Relaxed structures from a DFT study of interstitial As in Sb2Te3 (R-3m)

They can include metastable forms and reference structures, such as a clean host or a free molecule. Learned potentials proposed many of the starting structures, and made any amorphous part.

A periodic cell (1 As, 20 Sb and 30 Te atoms, charge -3), relaxed in r2SCAN+rVV10:
51
Lattice="10.7161 -3.7122 0 -4.2864 2.4748 -10.3073 0 14.8487 0" pbc="T T T"
Te 4.407 2.68 -10.275
Te 2.14 6.237 -10.297
Te 4.302 9.908 -10.262
Te 6.454 13.572 -10.238
Sb -2.175 8.342 -8.62
Sb 2.247 1.437 -8.445
Sb 0.022 4.85 -8.385
Sb 2.115 8.711 -8.361
Sb 4.086 12.495 -8.44
Sb 6.472 1.142 -8.273
Sb 4.346 5.105 -8.271
Sb 6.63 8.648 -8.045
Sb -0.225 12.468 -7.995
Sb -2.172 15.756 -7.978
Te -2.154 10.451 -6.764
Te 4.226 0.123 -6.702
Te 6.434 3.705 -6.655
Te -0.052 7.332 -6.749
Te -2.134 3.727 -6.593
Te 2.199 3.855 -6.625
Te 2.053 11.164 -6.602
Te 5.985 11.572 -6.575
Te 4.282 7.588 -6.493
As -2.215 13.473 -6.491
Te 0.458 15.191 -6.528
Te 4.337 2.387 -3.755
Te 2.197 6.151 -3.795
Te 2.106 13.474 -3.8
Te -0.019 2.483 -3.682
Te 8.584 2.472 -3.696
Te 6.467 6.226 -3.661
Te 4.351 9.848 -3.702
Te -0.012 9.931 -3.675
Te 6.488 -1.205 -3.615
Te 8.595 10.036 -3.409
Sb 2.134 1.193 -2.152
Sb 8.572 4.923 -2.023
Sb 0.04 4.987 -2.044
Sb 4.281 4.964 -2.026
Sb 2.154 8.705 -2.044
Sb 4.256 12.361 -2.024
Sb 6.39 1.189 -1.915
Sb 0.062 12.372 -1.857
Sb 6.453 8.655 -1.84
Sb 8.585 -2.412 -1.737
Te 2.18 3.477 -0.219
Te 4.212 -0.072 -0.057
Te 0.057 7.441 -0.071
Te 2.169 11.06 -0.109
Te 4.264 7.413 -0.021
Te 6.292 11.265 -0.046

A periodic cell (1 As, 20 Sb and 30 Te atoms, charge -1), relaxed in r2SCAN+rVV10:
51
Lattice="10.7161 -3.7122 0 -4.2864 2.4748 -10.3073 0 14.8487 0" pbc="T T T"
Te 2.158 6.112 -10.293
Te 0.051 9.965 -10.282
Te -2.169 13.684 -10.26
Sb 2.177 1.07 -8.481
Sb 6.417 1.108 -8.47
Sb -0.134 5.003 -8.456
Sb -2.157 8.74 -8.451
Sb 4.289 12.209 -8.461
Sb 4.38 4.611 -8.339
Sb 2.178 8.59 -8.342
Sb 6.375 8.612 -8.3
Sb -0.018 12.411 -8.276
Sb -2.167 16.056 -8.301
Te 4.276 -0.211 -6.811
Te -0.131 7.515 -6.75
As 3.168 2.838 -6.694
Te -2.257 3.73 -6.709
Te 6.587 3.679 -6.723
Te 4.261 7.303 -6.69
Te 2.122 11.131 -6.642
Te 6.357 11.135 -6.613
Te -2.171 11.172 -6.611
Te -0.02 14.956 -6.584
Te 1.422 4.616 -6.105
Te 6.42 6.063 -3.795
Te 8.6 9.779 -3.85
Te 2.161 13.538 -3.781
Te 6.425 -1.285 -3.743
Te 0.013 2.42 -3.719
Te 8.565 2.367 -3.735
Te 0.039 9.786 -3.72
Te 4.288 9.812 -3.725
Te 4.317 2.5 -3.593
Te 2.22 6.358 -3.46
Sb 8.58 -2.598 -2.102
Sb 8.531 4.88 -2.109
Sb 6.445 8.61 -2.083
Sb -0.013 12.275 -2.106
Sb 4.287 12.296 -2.074
Sb 2.126 1.182 -2.037
Sb 0.006 4.959 -2.003
Sb 6.417 1.175 -1.949
Sb 4.363 4.943 -1.879
Sb 2.135 8.717 -1.776
Te 6.436 10.972 -0.181
Te 8.556 -0.145 -0.135
Te 2.071 3.73 -0.093
Te 10.666 3.731 -0.052
Te 8.576 7.289 -0.108
Te -0.02 14.78 -0.082
Te 4.276 -0.029 -0.022

A periodic cell (1 As, 20 Sb and 30 Te atoms, charge -1), relaxed in r2SCAN+rVV10:
51
Lattice="10.7161 -3.7122 0 -4.2864 2.4748 -10.3073 0 14.8487 0" pbc="T T T"
Te 4.31 2.581 -10.272
Te 2.078 13.614 -10.297
Sb 2.246 1.276 -8.355
Sb 0 4.89 -8.391
Sb -2.207 8.535 -8.352
Sb 6.327 8.645 -8.417
Sb 2.076 8.656 -8.372
Sb -0.184 12.228 -8.405
Sb 4.151 12.386 -8.41
Sb -2.298 15.974 -8.409
Sb 6.489 1.192 -8.348
Sb 4.293 5.021 -8.311
Te 4.364 0.031 -6.689
Te -2.133 3.637 -6.672
Te 2.202 3.802 -6.691
Te -0.055 7.405 -6.653
Te -2.23 10.96 -6.726
Te 2.03 11.168 -6.683
Te 6.261 11.216 -6.71
As -1.26 14.112 -6.745
Te 6.403 3.724 -6.602
Te 4.223 7.529 -6.599
Te 0.837 0.441 -5.979
Te 4.284 2.381 -3.754
Te 6.43 6.15 -3.767
Te 6.375 -1.291 -3.678
Te 8.57 2.413 -3.688
Te 2.129 6.121 -3.749
Te -0.033 9.893 -3.735
Te 4.288 9.863 -3.738
Te -0.026 2.605 -3.582
Te 8.557 9.958 -3.597
Te 2.221 13.487 -3.622
Sb 2.085 8.61 -2.078
Sb 2.157 1.227 -1.973
Sb 6.363 1.178 -2.018
Sb 4.262 4.931 -2.039
Sb 8.537 4.925 -2.036
Sb 6.352 8.637 -2.031
Sb -0.029 12.365 -1.977
Sb 8.515 -2.445 -1.86
Sb -0.069 4.962 -1.927
Sb 4.268 12.304 -1.927
Te 2.173 3.648 -0.072
Te 4.252 7.321 -0.141
Te 2.08 11.067 -0.106
Te 10.63 11.164 -0.06
Te 4.264 -0.068 -0.007
Te 6.423 3.705 -0.034
Te 10.709 3.794 -0.013
Te 8.524 7.421 -0.014

A periodic cell (1 As, 20 Sb and 30 Te atoms, charge -1), relaxed in r2SCAN+rVV10:
51
Lattice="10.7161 -3.7122 0 -4.2864 2.4748 -10.3073 0 14.8487 0" pbc="T T T"
Te 0.004 2.525 -10.293
Te 4.265 9.894 -10.305
Te 4.298 2.592 -10.25
Te 2.125 6.257 -10.243
Te 0.008 9.844 -10.225
Te -2.076 13.521 -10.241
Te 2.129 13.651 -10.217
Sb 2.154 1.328 -8.364
Sb -2.174 8.641 -8.419
Sb 4.254 12.387 -8.384
Sb -2.172 16.117 -8.429
Sb 6.398 1.254 -8.282
Sb 4.263 4.946 -8.275
Sb 6.369 8.631 -8.33
Sb 2.154 8.678 -8.263
Sb -0.009 12.346 -8.312
Sb -0.006 4.997 -8.236
Te 0.006 14.989 -6.77
Te -2.21 11.015 -6.684
Te 6.384 11.149 -6.72
Te 4.235 0.017 -6.628
Te -2.181 3.724 -6.612
Te 6.389 3.727 -6.605
Te -0.053 7.48 -6.586
Te 2.141 11.185 -6.602
Te 2.108 3.776 -6.539
Te 4.272 7.468 -6.542
Te -1.05 13.146 -4.266
Te -0.035 2.355 -3.701
Te 4.304 2.463 -3.689
Te 8.584 2.456 -3.697
Te 2.165 6.11 -3.701
Te 6.462 6.23 -3.659
As 7.48 10.554 -3.684
Te 6.363 -1.082 -3.577
Te 0.101 9.774 -3.578
Te 4.152 9.853 -3.604
Te 2.243 13.525 -3.575
Sb 2.091 1.25 -1.975
Sb -0.011 4.885 -2.012
Sb 4.288 4.95 -1.968
Sb 8.544 4.957 -1.966
Sb 6.332 8.78 -1.995
Sb 8.412 -2.41 -1.931
Sb 6.405 1.35 -1.927
Sb 2.105 8.526 -1.899
Sb 4.302 12.414 -1.869
Sb 0.126 12.245 -1.842
Te 10.655 11.136 -0.051
Te 10.669 3.637 -0.005
Te 2.138 3.659 -0.039

A periodic cell (1 As, 38 Sb and 57 Te atoms, charge -1), relaxed in r2SCAN+rVV10:
96
Lattice="-4.2864 9.8991 -10.3073 -15.0026 3.7122 0 -4.2864 12.3739 10.3073" pbc="T T T"
Te -19.281 13.627 -10.236
Sb -17.134 12.398 -8.296
Sb -12.845 12.358 -8.262
Sb -8.617 12.358 -8.297
Te -4.311 7.475 -6.64
Te -14.991 11.115 -6.618
Te -10.71 11.101 -6.582
Te -6.439 11.142 -6.61
Te -17.141 14.87 -6.589
Te -12.809 14.88 -6.594
Te -8.564 14.857 -6.63
Te -15.017 13.632 -3.688
Te -10.71 13.639 -3.669
Te -17.186 17.387 -3.653
Te -12.896 17.397 -3.722
Te -8.546 17.401 -3.65
Te -10.716 6.209 -3.574
Te -6.41 6.213 -3.608
Te -17.099 9.866 -3.588
Te -12.867 9.904 -3.591
Te -8.57 9.92 -3.617
Te -4.304 9.916 -3.642
Te -6.428 13.653 -3.617
Sb -10.714 16.164 -2.066
Sb -17.124 12.406 -1.993
Sb -12.832 12.442 -1.983
Sb -14.991 16.132 -1.999
Sb -8.53 5.005 -1.941
Sb -4.247 5.006 -1.895
Sb -10.674 8.717 -1.946
Sb -6.391 8.701 -1.907
Sb -8.525 12.428 -1.93
Sb -19.246 16.121 -1.943
Sb -6.392 16.11 -1.908
Sb -17.149 19.84 -1.938
Sb -12.902 19.811 -1.948
Sb -8.607 19.833 -1.931
Sb -12.786 4.986 -1.77
Sb -14.948 8.72 -1.791
Te -17.113 14.845 -0.079
Te -12.898 14.916 -0.06
Te -8.692 14.956 -0.082
Te -10.762 18.648 -0.072
Te -2.155 3.677 0.043
Te -4.274 7.399 -0.034
Te -10.737 11.18 0.007
Te -6.423 11.185 0.035
Te -19.306 18.547 0.035
Te -14.984 18.589 -0.03
Te -21.448 22.322 0.019
Te -10.653 3.737 0.113
Te -6.425 3.739 0.067
Te -12.826 7.476 0.122
Te -8.56 7.454 0.053
Te -14.994 11.229 0.064
Te -17.126 22.282 0.085
Te -12.91 22.275 0.051
Sb -8.577 9.936 1.941
Sb -14.96 13.601 1.91
Sb -10.809 13.647 1.94
Sb -6.641 13.743 1.893
Sb -8.671 17.439 1.938
Sb -19.297 21.033 1.944
Sb -15.005 6.186 2.009
Sb -6.42 6.22 1.979
Sb -17.142 9.835 1.968
Sb -12.858 9.918 1.994
Sb -4.205 9.881 2.035
Sb -17.033 17.192 1.967
Sb -12.83 17.358 1.962
Sb -15.065 20.967 2.048
Sb -10.765 21.078 1.99
Sb -10.687 6.205 2.072
Te -6.605 16.248 3.548
Te -17.084 12.269 3.608
Te -8.722 12.441 3.57
Te -14.862 16.154 3.635
Te -15.007 8.686 3.676
Te -10.707 8.717 3.689
Te -6.397 8.758 3.672
Te -12.877 12.443 3.669
As -18.205 15.452 3.726
Te -10.73 16.129 3.651
Te -17.231 19.671 3.657
Te -12.845 19.794 3.694
Te -5.134 13.296 4.286
Te -15.007 11.215 6.717
Te -10.785 11.198 6.67
Te -6.477 11.184 6.659
Te -8.542 14.831 6.687
Te -12.867 14.905 6.709
Te -17.094 14.928 6.818
Te -19.194 18.678 6.932
Sb -10.688 13.665 8.333
Sb -6.456 13.583 8.425
Sb -14.984 13.653 8.461

A periodic cell (1 As, 38 Sb and 57 Te atoms, charge -1), relaxed in r2SCAN+rVV10:
96
Lattice="-4.2864 9.8991 -10.3073 -15.0026 3.7122 0 -4.2864 12.3739 10.3073" pbc="T T T"
Te -19.278 13.625 -10.239
Sb -17.123 12.398 -8.274
Sb -8.599 12.363 -8.283
Sb -12.835 12.366 -8.245
Te -4.312 7.468 -6.596
Te -14.993 11.121 -6.575
Te -10.717 11.109 -6.552
Te -6.441 11.144 -6.578
Te -17.141 14.873 -6.556
Te -12.819 14.884 -6.558
Te -8.564 14.867 -6.596
Te -12.896 17.407 -3.753
Te -8.563 9.92 -3.651
Te -4.292 9.908 -3.676
Te -15 13.628 -3.714
Te -10.707 13.629 -3.703
Te -6.433 13.649 -3.66
Te -17.178 17.391 -3.695
Te -8.552 17.39 -3.7
Te -10.704 6.205 -3.614
Te -6.41 6.211 -3.645
Te -17.107 9.858 -3.636
Te -12.857 9.895 -3.626
Sb -10.73 16.158 -2.081
Sb -8.54 4.989 -1.953
Sb -10.686 8.702 -1.961
Sb -17.128 12.387 -2.009
Sb -12.841 12.428 -1.994
Sb -19.262 16.12 -1.971
Sb -15.003 16.134 -2.01
Sb -17.153 19.838 -1.956
Sb -12.892 19.798 -1.957
Sb -4.268 4.988 -1.92
Sb -6.407 8.693 -1.925
Sb -8.545 12.42 -1.943
Sb -6.411 16.113 -1.942
Sb -8.604 19.811 -1.939
Sb -12.8 4.973 -1.806
Sb -14.961 8.707 -1.823
Te -17.122 14.861 -0.073
Te -12.904 14.928 -0.06
Te -8.713 14.963 -0.095
Te -10.761 18.637 -0.073
Te -4.268 7.383 -0.047
Te -10.733 11.179 0.016
Te -6.417 11.184 0.029
Te -19.312 18.56 0.019
Te -15 18.594 -0.034
Te -21.427 22.309 0.034
Te -12.901 22.274 0.046
Te -10.66 3.737 0.11
Te -6.423 3.734 0.069
Te -2.151 3.683 0.051
Te -12.83 7.48 0.116
Te -8.561 7.459 0.059
Te -14.992 11.228 0.064
Te -17.122 22.282 0.082
Sb -14.957 13.617 1.933
Sb -6.645 13.764 1.876
Sb -14.994 6.196 2.033
Sb -6.405 6.225 2.002
Sb -17.124 9.854 1.995
Sb -12.849 9.93 2.021
Sb -8.559 9.95 1.975
Sb -4.188 9.873 2.036
Sb -10.804 13.656 1.956
Sb -17.051 17.201 2.02
Sb -12.827 17.379 1.967
Sb -8.659 17.447 1.969
Sb -19.28 21.038 1.975
Sb -10.754 21.078 2.007
Sb -10.68 6.216 2.086
Sb -15.057 20.985 2.052
Te -8.72 12.466 3.611
Te -6.594 16.222 3.595
Te -15.007 8.694 3.725
Te -10.714 8.725 3.731
Te -6.398 8.764 3.707
Te -17.09 12.286 3.667
Te -12.883 12.452 3.709
As -18.224 15.439 3.734
Te -10.736 16.142 3.677
Te -14.86 16.16 3.663
Te -17.187 19.729 3.718
Te -12.859 19.805 3.727
Te -5.18 13.258 4.253
Te -10.766 11.189 6.631
Te -8.555 14.824 6.65
Te -6.444 11.137 6.688
Te -15.011 11.214 6.677
Te -12.855 14.9 6.679
Te -17.082 14.912 6.772
Te -19.207 18.672 6.865
Sb -10.697 13.643 8.322
Sb -6.458 13.597 8.406
Sb -14.991 13.651 8.441

A periodic cell (1 As, 38 Sb and 57 Te atoms, charge -1), relaxed in r2SCAN+rVV10:
96
Lattice="-4.2864 9.8991 -10.3073 -15.0026 3.7122 0 -4.2864 12.3739 10.3073" pbc="T T T"
Te -19.261 13.634 -10.252
Sb -17.146 12.343 -8.294
Sb -12.874 12.337 -8.33
Sb -8.574 12.385 -8.302
Te -12.875 14.83 -6.656
Te -4.263 7.39 -6.617
Te -14.99 11.118 -6.626
Te -10.68 11.177 -6.601
Te -6.42 11.157 -6.619
Te -17.157 14.844 -6.63
Te -8.604 14.869 -6.639
Te -6.423 6.142 -3.675
Te -8.602 9.899 -3.678
Te -10.766 13.649 -3.672
Te -15.052 13.653 -3.651
Te -10.721 6.159 -3.629
Te -17.126 9.933 -3.603
Te -12.893 9.91 -3.626
Te -4.296 9.914 -3.641
Te -6.445 13.628 -3.644
Te -17.194 17.35 -3.637
Te -8.547 17.342 -3.605
Te -12.884 17.355 -3.639
Sb -8.54 4.912 -1.99
Sb -6.437 8.65 -1.997
Sb -10.733 8.675 -1.993
Sb -12.881 12.437 -1.992
Sb -8.59 12.398 -1.986
Sb -15.01 16.136 -1.955
Sb -12.83 4.96 -1.889
Sb -4.263 4.995 -1.938
Sb -15.019 8.704 -1.866
Sb -17.163 12.426 -1.93
Sb -19.302 16.1 -1.937
Sb -10.699 16.1 -1.947
Sb -6.416 16.072 -1.921
Sb -17.14 19.792 -1.94
Sb -12.829 19.801 -1.929
Sb -8.556 19.787 -1.861
Te -4.328 7.389 -0.055
Te -6.512 11.103 -0.063
Te -10.692 3.694 0.044
Te -6.425 3.652 -0.023
Te -12.859 7.446 0.035
Te -8.596 7.392 -0.018
Te -10.774 11.143 -0.023
Te -17.202 14.892 0.043
Te -12.913 14.889 -0.035
Te -8.634 14.854 -0.043
Te -19.297 18.532 0.047
Te -14.891 18.631 -0.018
Te -10.639 18.567 0.03
Te -12.798 22.311 0.021
Te -2.149 3.76 0.054
Te -15.034 11.22 0.069
Te -21.402 22.239 0.069
Te -17.082 22.241 0.072
Sb -6.492 6.098 1.913
Sb -8.705 9.828 1.908
Sb -10.828 13.612 1.932
Sb -16.943 17.461 1.875
Sb -15.022 6.201 1.996
Sb -10.753 6.155 1.977
Sb -12.93 9.911 1.987
Sb -4.488 9.868 2.013
Sb -17.201 9.953 1.998
Sb -6.559 13.475 2
Sb -15.088 13.625 1.963
Sb -12.769 17.346 1.996
Sb -8.536 17.258 2.034
Sb -19.279 20.993 1.983
Sb -10.695 21.032 2.008
Sb -14.935 21.127 1.996
Te -6.543 8.505 3.592
Te -8.761 12.359 3.59
Te -14.884 16.183 3.605
Te -17.008 19.886 3.619
Te -10.769 8.648 3.656
Te -15.05 8.703 3.675
As -5.391 11.752 3.737
Te -12.906 12.397 3.659
Te -17.237 12.458 3.674
Te -6.387 15.989 3.684
Te -10.69 16.052 3.686
Te -12.797 19.805 3.695
Te -18.237 16.654 4.303
Te -14.995 11.133 6.702
Te -10.712 11.098 6.676
Te -6.385 11.145 6.725
Te -12.863 14.798 6.676
Te -8.538 14.818 6.665
Te -17.044 14.78 6.801
Te -19.279 18.688 6.776
Sb -10.664 13.606 8.31
Sb -14.961 13.559 8.448
Sb -6.429 13.634 8.419

A periodic cell (1 As, 38 Sb and 57 Te atoms, charge -1), relaxed in r2SCAN+rVV10:
96
Lattice="-4.2864 9.8991 -10.3073 -15.0026 3.7122 0 -4.2864 12.3739 10.3073" pbc="T T T"
Sb -8.642 12.353 -8.484
Sb -17.192 12.33 -8.378
Sb -12.905 12.335 -8.327
Te -6.518 11.055 -6.86
Te -8.616 14.802 -6.795
Te -4.332 7.479 -6.679
Te -15.018 11.127 -6.656
Te -10.717 11.136 -6.692
Te -12.849 14.814 -6.686
Te -17.16 14.899 -6.653
Te -5.5 12.822 -4.268
Te -10.721 6.231 -3.686
Te -6.434 6.206 -3.663
Te -17.126 9.862 -3.656
Te -12.862 9.924 -3.667
As -7.517 14.258 -3.705
Te -8.486 10.033 -3.644
Te -14.988 13.601 -3.64
Te -10.844 13.575 -3.604
Te -12.835 17.284 -3.627
Te -8.636 17.454 -3.559
Te -19.309 20.938 -3.626
Te -4.116 9.783 -3.536
Te -16.99 17.273 -3.525
Sb -4.297 4.931 -1.983
Sb -12.81 4.964 -1.981
Sb -8.587 4.958 -2.013
Sb -14.951 8.648 -1.966
Sb -10.649 8.74 -2.004
Sb -17.06 12.275 -1.954
Sb -12.884 12.363 -1.953
Sb -8.673 12.498 -1.956
Sb -6.548 16.111 -1.99
Sb -6.416 8.669 -1.931
Sb -14.906 16.069 -1.915
Sb -17.146 19.776 -1.892
Sb -12.864 19.808 -1.946
Sb -8.583 19.879 -1.908
Sb -19.085 15.973 -1.831
Sb -10.767 16.128 -1.849
Te -6.483 3.695 -0.083
Te -8.584 7.429 -0.069
Te -12.891 22.243 -0.074
Te -10.714 3.691 -0.036
Te -2.141 3.715 -0.035
Te -14.987 3.773 0.01
Te -12.81 7.437 -0.03
Te -4.268 7.39 -0.007
Te -10.721 11.136 0.033
Te -6.41 11.162 -0.018
Te -19.287 18.532 0.009
Te -14.966 18.527 0.043
Te -10.726 18.503 -0.011
Te -17.149 22.255 -0.012
Te -14.964 11.084 0.083
Te -17.024 14.758 0.108
Te -12.809 14.804 0.101
Te -8.589 14.872 0.106
Te -21.438 22.313 0.079
Sb -6.439 6.149 1.862
Sb -14.97 6.236 1.928
Sb -17.1 9.89 1.926
Sb -12.824 9.913 1.923
Sb -4.319 9.881 1.936
Sb -10.778 21.011 1.863
Sb -10.741 6.143 1.997
Sb -8.58 9.858 1.969
Sb -10.737 13.584 2.043
Sb -6.479 13.579 1.982
Sb -17.196 17.284 1.954
Sb -12.886 17.268 2.036
Sb -8.601 17.301 2.017
Sb -19.323 21.009 1.959
Sb -15.044 20.995 1.986
Sb -15.004 13.563 2.104
Te -10.661 8.62 3.648
Te -6.424 8.592 3.611
Te -14.934 8.676 3.648
Te -19.287 16.048 3.643
Te -12.852 19.815 3.646
Te -17.165 12.315 3.674
Te -12.817 12.315 3.737
Te -8.528 12.311 3.688
Te -15.003 16.072 3.711
Te -10.687 16.068 3.734
Te -6.411 16.078 3.668
Te -17.146 19.786 3.655
Te -12.903 14.819 6.623
Te -8.573 14.829 6.631
Te -19.277 18.567 6.649
Te -10.718 11.095 6.654
Te -6.418 11.127 6.677
Te -17.153 14.836 6.666
Sb -15.009 13.571 8.349
Sb -10.745 13.592 8.275
Sb -6.419 13.627 8.335

A periodic cell (38 Sb and 57 Te atoms), relaxed in r2SCAN+rVV10:
95
Lattice="-4.2864 9.8991 -10.3073 -15.0026 3.7122 0 -4.2864 12.3739 10.3073" pbc="T T T"
Sb -17.157 12.362 -8.36
Sb -12.878 12.364 -8.346
Sb -8.582 12.369 -8.346
Te -4.28 7.44 -6.668
Te -14.998 11.141 -6.664
Te -10.709 11.142 -6.667
Te -6.421 11.145 -6.669
Te -17.144 14.844 -6.668
Te -12.848 14.841 -6.667
Te -8.564 14.841 -6.664
Te -10.708 6.202 -3.65
Te -6.421 6.203 -3.651
Te -17.131 9.915 -3.646
Te -12.845 9.921 -3.635
Te -8.562 9.914 -3.637
Te -4.264 9.908 -3.633
Te -14.98 13.622 -3.639
Te -10.698 13.62 -3.624
Te -6.418 13.615 -3.637
Te -17.124 17.319 -3.625
Te -12.845 17.322 -3.631
Te -8.562 17.323 -3.635
Sb -12.845 4.97 -1.974
Sb -8.551 4.966 -1.963
Sb -4.277 4.966 -1.962
Sb -14.984 8.678 -1.951
Sb -10.692 8.684 -1.968
Sb -17.118 12.387 -1.977
Sb -6.408 16.098 -1.959
Sb -6.414 8.67 -1.945
Sb -12.826 12.388 -1.941
Sb -8.539 12.394 -1.948
Sb -19.259 16.09 -1.943
Sb -14.975 16.099 -1.946
Sb -10.689 16.101 -1.943
Sb -17.137 19.805 -1.945
Sb -12.847 19.811 -1.948
Sb -8.557 19.815 -1.95
Te -10.708 3.718 -0.01
Te -6.422 3.712 -0.016
Te -2.135 3.713 -0.012
Te -12.847 7.429 -0.005
Te -8.562 7.423 0.001
Te -4.276 7.424 0
Te -14.997 11.147 0.009
Te -10.7 11.142 0.013
Te -6.416 11.128 0.018
Te -17.135 14.849 0.016
Te -12.848 14.855 0.02
Te -8.556 14.851 0.017
Te -19.278 18.564 0.014
Te -14.993 18.562 0.013
Te -10.709 18.564 0.011
Te -21.425 22.273 0.005
Te -17.14 22.277 -0.005
Te -12.855 22.277 -0.006
Sb -15.012 6.184 1.945
Sb -6.43 6.166 1.94
Sb -12.862 9.894 1.939
Sb -10.729 6.17 1.975
Sb -17.148 9.887 1.961
Sb -8.572 9.873 1.981
Sb -4.288 9.879 1.97
Sb -15.003 13.601 1.974
Sb -10.722 13.602 1.967
Sb -6.437 13.592 1.979
Sb -17.156 17.309 1.97
Sb -12.872 17.315 1.983
Sb -8.583 17.318 1.976
Sb -19.298 21.025 1.961
Sb -15.021 21.025 1.972
Sb -10.733 21.037 1.953
Te -6.415 8.633 3.649
Te -14.991 8.651 3.631
Te -10.716 8.652 3.648
Te -12.853 12.366 3.648
Te -17.13 12.354 3.653
Te -8.564 12.364 3.657
Te -19.274 16.073 3.66
Te -14.992 16.084 3.666
Te -10.707 16.089 3.658
Te -6.417 16.087 3.653
Te -17.14 19.804 3.653
Te -12.855 19.81 3.652
Te -14.995 11.139 6.667
Te -10.712 11.134 6.665
Te -6.425 11.135 6.669
Te -17.145 14.854 6.665
Te -12.858 14.854 6.662
Te -8.565 14.857 6.655
Te -19.285 18.579 6.663
Sb -10.704 13.617 8.33
Sb -6.42 13.622 8.346
Sb -14.99 13.628 8.356
Te -19.283 16.087 10.3

A periodic cell (1 As, 20 Sb and 30 Te atoms, charge -1), relaxed in r2SCAN+rVV10:
51
Lattice="10.7161 -3.7122 0 -4.2864 2.4748 -10.3073 0 14.8487 0" pbc="T T T"
Te -2.131 5.975 -10.293
Te 2.12 6.122 -10.253
Te 6.402 13.477 -10.3
Te -0.004 2.474 -10.223
Te 4.272 2.529 -10.24
Te 2.161 13.778 -10.171
Sb -2.108 8.575 -8.578
Sb 6.433 1.193 -8.387
Sb 6.388 8.604 -8.436
Sb 0.057 12.361 -8.395
Sb 4.27 4.909 -8.284
Sb 2.109 8.553 -8.343
Sb 4.251 12.312 -8.336
Sb 2.168 1.243 -8.181
Sb 0.007 4.92 -8.247
Sb -2.157 16.059 -8.243
Te -2.114 11.031 -6.918
Te 6.435 3.608 -6.725
Te 6.409 11.016 -6.652
Te 2.07 11.092 -6.655
Te 4.28 -0.076 -6.588
Te -2.197 3.705 -6.588
Te -0.049 7.439 -6.635
Te 4.234 7.461 -6.639
Te 2.155 3.768 -6.485
Te -0.031 14.833 -6.544
Te 6.793 7.404 -4.178
As 6.391 4.929 -3.782
Te 4.218 2.268 -3.657
Te 0.047 2.375 -3.716
Te 2.221 6.114 -3.715
Te -0.066 9.785 -3.693
Te 2.106 13.498 -3.71
Te 6.451 -1.293 -3.641
Te 8.684 2.232 -3.646
Te 4.203 10.046 -3.589
Te 8.588 10.076 -3.544
Sb 8.504 4.692 -2.07
Sb 2.1 1.087 -1.975
Sb 0.105 4.847 -1.963
Sb 4.322 4.828 -2.034
Sb 2.091 8.634 -1.971
Sb 8.624 -2.356 -1.914
Sb 6.377 1.16 -1.92
Sb 6.385 8.959 -1.85
Sb -0.073 12.278 -1.925
Sb 4.2 12.43 -1.937
Te 4.293 7.377 -0.089
Te 8.463 7.372 -0.071
Te 0.012 7.32 -0.029
Te 2.116 11.107 -0.016

A periodic cell (1 As, 20 Sb and 30 Te atoms, charge -1), relaxed in HSE06:
51
Lattice="10.7161 -3.7122 0 -4.2864 2.4748 -10.3073 0 14.8487 0" pbc="T T T"
Te 0.002 2.465 -10.304
Te 2.148 6.125 -10.304
Te -2.168 13.679 -10.274
Sb 2.203 1.08 -8.452
Sb 6.434 1.082 -8.48
Sb -0.146 5.022 -8.458
Sb -2.159 8.732 -8.456
Sb 4.284 12.207 -8.456
Sb 2.182 8.58 -8.352
Sb 4.392 4.582 -8.34
Sb 6.371 8.605 -8.326
Sb -0.024 12.386 -8.312
Sb -2.142 16.039 -8.328
Te 4.298 -0.221 -6.827
Te -0.136 7.528 -6.77
As 3.173 2.865 -6.692
Te -2.254 3.729 -6.741
Te 6.584 3.683 -6.748
Te 4.26 7.325 -6.72
Te 2.119 11.123 -6.682
Te 6.376 11.124 -6.666
Te -2.181 11.168 -6.656
Te -0.017 14.919 -6.626
Te 1.389 4.598 -6.129
Te 6.413 6.075 -3.765
Te 8.598 9.795 -3.809
Te 6.43 -1.282 -3.699
Te 0.015 2.398 -3.684
Te 8.547 2.387 -3.71
Te 0.017 9.81 -3.688
Te 4.293 9.851 -3.688
Te 2.152 13.544 -3.728
Te 4.328 2.469 -3.559
Te 2.215 6.344 -3.464
Sb 8.584 -2.602 -2.085
Sb 8.52 4.894 -2.1
Sb 6.429 8.638 -2.062
Sb -0.019 12.271 -2.089
Sb 4.291 12.303 -2.055
Sb 2.131 1.185 -2.01
Sb 0.009 4.963 -2.011
Sb 6.43 1.177 -1.928
Sb 4.38 4.923 -1.891
Sb 2.128 8.684 -1.777
Te 6.431 10.97 -0.174
Te 8.563 -0.133 -0.117
Te 2.053 3.749 -0.108
Te 10.677 3.733 -0.084
Te 8.566 7.299 -0.104
Te -0.02 14.79 -0.065
Te 4.328 7.481 -0.003

A periodic cell (1 As, 20 Sb and 30 Te atoms, charge -3), relaxed in HSE06:
51
Lattice="10.7161 -3.7122 0 -4.2864 2.4748 -10.3073 0 14.8487 0" pbc="T T T"
Te 4.394 2.68 -10.301
Te 2.161 6.252 -10.25
Te -0.02 9.878 -10.297
Te 6.437 13.568 -10.264
Te 4.302 9.921 -10.241
Sb -2.184 8.314 -8.561
Sb 2.241 1.454 -8.497
Sb 0.008 4.866 -8.414
Sb 2.126 8.71 -8.402
Sb 4.082 12.491 -8.415
Sb 4.324 5.084 -8.335
Sb 6.439 1.14 -8.241
Sb 6.75 8.407 -8.064
Sb -2.338 15.746 -7.964
Sb -0.119 12.708 -7.918
Te -0.023 7.311 -6.766
Te 4.182 0.142 -6.731
Te 6.422 3.646 -6.691
Te 2.18 3.848 -6.684
Te -2.122 10.407 -6.719
Te -2.143 3.728 -6.63
Te 4.328 7.554 -6.558
Te 2.061 11.221 -6.604
Te 5.953 11.601 -6.528
As -2.263 13.489 -6.508
Te 0.46 15.207 -6.547
Te 2.244 6.154 -3.765
Te 2.098 13.483 -3.771
Te 4.31 2.41 -3.717
Te -0.022 2.478 -3.704
Te 8.603 2.515 -3.681
Te 4.354 9.834 -3.685
Te 6.469 -1.179 -3.592
Te 6.487 6.22 -3.603
Te 0.027 9.933 -3.645
Te 8.576 10.005 -3.372
Sb 2.105 1.248 -2.187
Sb 0.026 5.007 -2.088
Sb 2.184 8.729 -2.064
Sb 8.601 4.924 -2.044
Sb 4.257 5.02 -1.965
Sb 4.249 12.348 -2.05
Sb 6.301 1.144 -1.889
Sb 6.488 8.615 -1.79
Sb 0.112 12.402 -1.833
Sb 8.57 -2.462 -1.734
Te 2.168 3.496 -0.227
Te 4.214 -0.066 -0.094
Te 0.084 7.358 -0.092
Te 2.188 11.079 -0.143
Te 6.311 11.266 -0.081
